Crystal record: Er2GdAl2 (Pnnm)

The starting structure is that of Er3Al2 (P42/mnm), with the Er on one of its sites replaced by Gd.

Method
VASP relaxed the atoms and the lattice in PBE+U, with PBE PAW potentials (Al, Gd, Er_3), a 520 eV cutoff, Gaussian smearing of 0.1 eV, U = 6 eV on Gd f and 3×3×4 k-points along the computed cell's own vectors. The spins are collinear and spin–orbit coupling is left out, so no moment has an orbital part. An atom's moment is the part within a sphere round it, so the atoms' moments needn't add up to the cell's. In a test, a search of spin orders like the one below ended with antiparallel spins for three in four known antiferromagnets, and with parallel ones for seven in eight ferromagnets.

Computing times, on virtual CPUs of a shared Intel Xeon server
Method | k-points | Work | Runs | Total CPU time
PBE+U (VASP) | 3×3×4 | 1 cell of 20 atoms, relaxed | 7 | 14 h
A total includes any relaxation, mostly from another method's geometry, and further runs for band edges, spin states, other properties or references, whose cells and meshes can differ.

The relaxed crystal lies within 0.1 Å of the higher symmetry P42/mnm. In a test of crystals so near a higher symmetry, about one in twenty had stopped over 1 meV per atom short of its minimum. The 4f electrons of Er are frozen in the core, as in Er³⁺, so no computed moment includes theirs. By Hund's rules the free ion has 9 μB, from spin and orbit together, and a crystal's field can lower that. The PBE+U formation energy is against the pure elements, each relaxed by the same method, and has no fitted corrections. In a test on known compounds, such values lay typically 0.05 eV per atom from measured enthalpies, and over 0.18 in one case of ten. It doesn't show whether the crystal is stable against other compounds.

Structure
The crystal is orthorhombic (Pnnm). Its 20-atom cell in POSCAR format:
Er2GdAl2
1.0
8.2265 0 0
0 8.198 0
0 0 7.6133
Al Gd Er
8 4 8
Direct
0.3818 0.3799 0.1969
0.1182 0.8799 0.6969
0.8818 0.1201 0.6969
0.6182 0.6201 0.1969
0.8818 0.1201 0.3031
0.1182 0.8799 0.3031
0.3818 0.3799 0.8031
0.6182 0.6201 0.8031
0.7024 0.2989 0
0.2024 0.2011 0.5
0.7976 0.7989 0.5
0.2976 0.7011 0
0 0.5 0.2501
0 0.5 0.7499
0.5 0 0.2499
0.5 0 0.7501
0.1493 0.1523 0
0.3507 0.6523 0.5
0.6493 0.3477 0.5
0.8507 0.8477 0

Spin moments in μB, without the 4f electrons of Er, in the same order of atoms:
PBE+U: 0.00 0.00 0.00 0.00 0.00 0.00 0.00 0.00 7.04 7.04 −7.04 −7.04 0.00 0.00 0.00 0.00 0.02 −0.02 0.02 −0.02

Results
Net spin moment of the 20-atom cell, without the 4f electrons of Er: PBE+U gives 0.00 μB
Formation energy: PBE+U gives −0.312 eV/atom
Volume: PBE+U gives 25.67 Å³ per atom

In PBE+U the state given has antiparallel spins that cancel, and no gap or one of under 0.1 eV. Its spins started with sizes of 7 μB on Gd. The crystal was first relaxed from a start with parallel spins, and two other patterns of signs were then tried at that geometry. The lower lay 21 meV per atom of Gd below the first state, so it was relaxed in its turn and is the one given. The first had parallel spins, with a net moment of 30.73 μB for this cell. An order that wasn't tried may lie lower. The relaxation kept the symmetry of the atoms and their starting spins. Any distortions of under 0.02 Å were then averaged out. The crystal started in the space group P42/mnm and ended in Pnnm. That change may belong to this one state at 0 K, and need not be seen in a sample.